Relaxed structures: TaRuCo

Hydrostatic pressure was applied to TaRuCo. The atoms and the lattice relaxed at each pressure.

TaRuCo (P63/mmc), relaxed in SG4 (VASP):
{"group": "P6_3/mmc", "cell": {"a": 4.213, "c": 5.253}, "sites": [["Co", "2d", "1/3", "2/3", 0.75], ["Ru", "2a", 0, 0, 0], ["Ta", "2c", "1/3", "2/3", 0.25]]}

TaRuCo (P63/mmc), at 3 GPa, relaxed in r2SCAN (our DFT code):
{"group": "P6_3/mmc", "cell": {"a": 4.209, "c": 5.264}, "sites": [["Co", "2d", "1/3", "2/3", 0.75], ["Ru", "2a", 0, 0, 0], ["Ta", "2c", "1/3", "2/3", 0.25]]}

TaRuCo (P63/mmc), at 3 GPa, relaxed in PBEsol (our DFT code):
{"group": "P6_3/mmc", "cell": {"a": 4.196, "c": 5.235}, "sites": [["Co", "2d", "1/3", "2/3", 0.75], ["Ru", "2a", 0, 0, 0], ["Ta", "2c", "1/3", "2/3", 0.25]]}

TaRuCo (P63/mmc), at 3 GPa, relaxed in SG4 (VASP):
{"group": "P6_3/mmc", "cell": {"a": 4.199, "c": 5.234}, "sites": [["Co", "2d", "1/3", "2/3", 0.75], ["Ru", "2a", 0, 0, 0], ["Ta", "2c", "1/3", "2/3", 0.25]]}

TaRuCo (P63/mmc), at 3 GPa, relaxed in LDA (GPAW):
{"group": "P6_3/mmc", "cell": {"a": 4.163, "c": 5.198}, "sites": [["Co", "2d", "1/3", "2/3", 0.75], ["Ru", "2a", 0, 0, 0], ["Ta", "2c", "1/3", "2/3", 0.25]]}

TaRuCo (P63/mmc), at 3 GPa, relaxed in r2SCAN+rVV10 (our DFT code):
{"group": "P6_3/mmc", "cell": {"a": 4.199, "c": 5.247}, "sites": [["Co", "2d", "1/3", "2/3", 0.75], ["Ru", "2a", 0, 0, 0], ["Ta", "2c", "1/3", "2/3", 0.25]]}

TaRuCo (P63/mmc), at 3 GPa, relaxed in HSE06 (our DFT code):
{"group": "P6_3/mmc", "cell": {"a": 4.184, "c": 5.266}, "sites": [["Co", "2d", "1/3", "2/3", 0.75], ["Ru", "2a", 0, 0, 0], ["Ta", "2c", "1/3", "2/3", 0.25]]}

TaRuCo (P63/mmc), at 6 GPa, relaxed in r2SCAN (our DFT code):
{"group": "P6_3/mmc", "cell": {"a": 4.195, "c": 5.245}, "sites": [["Co", "2d", "1/3", "2/3", 0.75], ["Ru", "2a", 0, 0, 0], ["Ta", "2c", "1/3", "2/3", 0.25]]}

TaRuCo (P63/mmc), at 6 GPa, relaxed in PBEsol (our DFT code):
{"group": "P6_3/mmc", "cell": {"a": 4.182, "c": 5.217}, "sites": [["Co", "2d", "1/3", "2/3", 0.75], ["Ru", "2a", 0, 0, 0], ["Ta", "2c", "1/3", "2/3", 0.25]]}

TaRuCo (P63/mmc), at 6 GPa, relaxed in SG4 (VASP):
{"group": "P6_3/mmc", "cell": {"a": 4.186, "c": 5.215}, "sites": [["Co", "2d", "1/3", "2/3", 0.75], ["Ru", "2a", 0, 0, 0], ["Ta", "2c", "1/3", "2/3", 0.25]]}

TaRuCo (P63/mmc), at 6 GPa, relaxed in LDA (GPAW):
{"group": "P6_3/mmc", "cell": {"a": 4.151, "c": 5.18}, "sites": [["Co", "2d", "1/3", "2/3", 0.75], ["Ru", "2a", 0, 0, 0], ["Ta", "2c", "1/3", "2/3", 0.25]]}

TaRuCo (P63/mmc), at 6 GPa, relaxed in r2SCAN+rVV10 (our DFT code):
{"group": "P6_3/mmc", "cell": {"a": 4.186, "c": 5.229}, "sites": [["Co", "2d", "1/3", "2/3", 0.75], ["Ru", "2a", 0, 0, 0], ["Ta", "2c", "1/3", "2/3", 0.25]]}

TaRuCo (P63/mmc), at 6 GPa, relaxed in HSE06 (our DFT code):
{"group": "P6_3/mmc", "cell": {"a": 4.171, "c": 5.246}, "sites": [["Co", "2d", "1/3", "2/3", 0.75], ["Ru", "2a", 0, 0, 0], ["Ta", "2c", "1/3", "2/3", 0.25]]}

TaRuCo (P63/mmc), at 9 GPa, relaxed in r2SCAN (our DFT code):
{"group": "P6_3/mmc", "cell": {"a": 4.182, "c": 5.227}, "sites": [["Co", "2d", "1/3", "2/3", 0.75], ["Ru", "2a", 0, 0, 0], ["Ta", "2c", "1/3", "2/3", 0.25]]}

TaRuCo (P63/mmc), at 9 GPa, relaxed in PBEsol (our DFT code):
{"group": "P6_3/mmc", "cell": {"a": 4.169, "c": 5.199}, "sites": [["Co", "2d", "1/3", "2/3", 0.75], ["Ru", "2a", 0, 0, 0], ["Ta", "2c", "1/3", "2/3", 0.25]]}

TaRuCo (P63/mmc), at 9 GPa, relaxed in SG4 (VASP):
{"group": "P6_3/mmc", "cell": {"a": 4.173, "c": 5.198}, "sites": [["Co", "2d", "1/3", "2/3", 0.75], ["Ru", "2a", 0, 0, 0], ["Ta", "2c", "1/3", "2/3", 0.25]]}

TaRuCo (P63/mmc), at 9 GPa, relaxed in LDA (GPAW):
{"group": "P6_3/mmc", "cell": {"a": 4.138, "c": 5.164}, "sites": [["Co", "2d", "1/3", "2/3", 0.75], ["Ru", "2a", 0, 0, 0], ["Ta", "2c", "1/3", "2/3", 0.25]]}

TaRuCo (P63/mmc), at 9 GPa, relaxed in r2SCAN+rVV10 (our DFT code):
{"group": "P6_3/mmc", "cell": {"a": 4.173, "c": 5.212}, "sites": [["Co", "2d", "1/3", "2/3", 0.75], ["Ru", "2a", 0, 0, 0], ["Ta", "2c", "1/3", "2/3", 0.25]]}

TaRuCo (P63/mmc), at 9 GPa, relaxed in HSE06 (our DFT code):
{"group": "P6_3/mmc", "cell": {"a": 4.159, "c": 5.228}, "sites": [["Co", "2d", "1/3", "2/3", 0.75], ["Ru", "2a", 0, 0, 0], ["Ta", "2c", "1/3", "2/3", 0.25]]}
